Relaxed structures: TiFeO3

In TiFeO3, a fraction x of the Fe atoms was replaced by Co. Every composition used one cell of 10 atoms with 2 of these sites, and the atoms and the lattice relaxed.

Ti2FeCoO6 (R3), spin-polarized, relaxed in PBE (VASP):
{"group": "R3", "cell": {"a": 5.059, "c": 14.128}, "sites": [["Co", "3a", 0, 0, 0.8486], ["Fe", "3a", 0, 0, 0.1496], ["O", "9b", 0.0166, 0.3676, 0.9207], ["O", "9b", 0.0288, 0.6807, 0.4133], ["Ti", "3a", 0, 0, 0.3538], ["Ti", "3a", 0, 0, 0.6461]]}
